Relaxed structures: CeMo2CSi2

One point defect at a time was put into CeMo2CSi2: Si vacancy; Ce vacancy. The perfect cell has 24 atoms. Its lattice was held, and the atoms relaxed.

CeMo2CSi2 (P4/mmm), relaxed in r2SCAN (our DFT code):
{"group": "P4/mmm", "cell": {"a": 4.212, "c": 5.335}, "sites": [["C", "1b", 0, 0, 0.5], ["Ce", "1a", 0, 0, 0], ["Mo", "2e", 0, 0.5, 0.5], ["Si", "2h", 0.5, 0.5, 0.2205]]}

CeMo2CSi2 (P4/mmm), relaxed in GAM (VASP):
{"group": "P4/mmm", "cell": {"a": 4.157, "c": 5.314}, "sites": [["C", "1b", 0, 0, 0.5], ["Ce", "1a", 0, 0, 0], ["Mo", "2e", 0, 0.5, 0.5], ["Si", "2h", 0.5, 0.5, 0.2189]]}

A neutral Si vacancy in CeMo2CSi2 (P4/mmm), 24-atom cell, relaxed in r2SCAN (our DFT code):
{"group": "I4mm", "cell": {"a": 8.423, "c": 10.67}, "sites": [["C", "8c", 0.2458, 0.2458, 0.4947], ["Ce", "8c", 0.2494, 0.2494, 0.7492], ["Mo", "8d", 0, 0.2484, 0.9994], ["Mo", "8d", 0, 0.2552, 0.5057], ["Si", "2a", 0, 0, 0.1475], ["Si", "2a", 0, 0, 0.6375], ["Si", "2a", 0, 0, 0.8605], ["Si", "4b", 0, 0.5, 0.1381], ["Si", "4b", 0, 0.5, 0.3609]]}

A neutral Si vacancy in CeMo2CSi2 (P4/mmm), 24-atom cell, relaxed in PBEsol (our DFT code):
{"group": "I4mm", "cell": {"a": 8.366, "c": 10.586}, "sites": [["C", "8c", 0.2466, 0.2466, 0.4953], ["Ce", "8c", 0.2486, 0.2486, 0.7489], ["Mo", "8d", 0, 0.2481, 0.9999], ["Mo", "8d", 0, 0.254, 0.5043], ["Si", "2a", 0, 0, 0.1516], ["Si", "2a", 0, 0, 0.6367], ["Si", "2a", 0, 0, 0.86], ["Si", "4b", 0, 0.5, 0.1381], ["Si", "4b", 0, 0.5, 0.361]]}

A neutral Si vacancy in CeMo2CSi2 (P4/mmm), 24-atom cell, relaxed in GAM (VASP):
{"group": "I4mm", "cell": {"a": 8.314, "c": 10.628}, "sites": [["C", "8c", 0.2457, 0.2457, 0.4932], ["Ce", "8c", 0.2436, 0.2436, 0.7471], ["Mo", "8d", 0, 0.2483, 0.001], ["Mo", "8d", 0, 0.2535, 0.5045], ["Si", "2a", 0, 0, 0.1516], ["Si", "2a", 0, 0, 0.6404], ["Si", "2a", 0, 0, 0.8606], ["Si", "4b", 0, 0.5, 0.1404], ["Si", "4b", 0, 0.5, 0.3614]]}

A neutral Ce vacancy in CeMo2CSi2 (P4/mmm), 24-atom cell, relaxed in r2SCAN (our DFT code):
{"group": "I4/mmm", "cell": {"a": 8.423, "c": 10.67}, "sites": [["C", "4d", 0, 0.5, 0.25], ["C", "4e", 0, 0, 0.2447], ["Ce", "2b", 0, 0, 0.5], ["Ce", "4c", 0, 0.5, 0], ["Mo", "16n", 0, 0.2478, 0.2509], ["Si", "16m", 0.2483, 0.2483, 0.1105]]}

A neutral Ce vacancy in CeMo2CSi2 (P4/mmm), 24-atom cell, relaxed in PBEsol (our DFT code):
{"group": "I4/mmm", "cell": {"a": 8.366, "c": 10.586}, "sites": [["C", "4d", 0, 0.5, 0.25], ["C", "4e", 0, 0, 0.2442], ["Ce", "2b", 0, 0, 0.5], ["Ce", "4c", 0, 0.5, 0], ["Mo", "16n", 0, 0.248, 0.2511], ["Si", "16m", 0.2483, 0.2483, 0.1105]]}
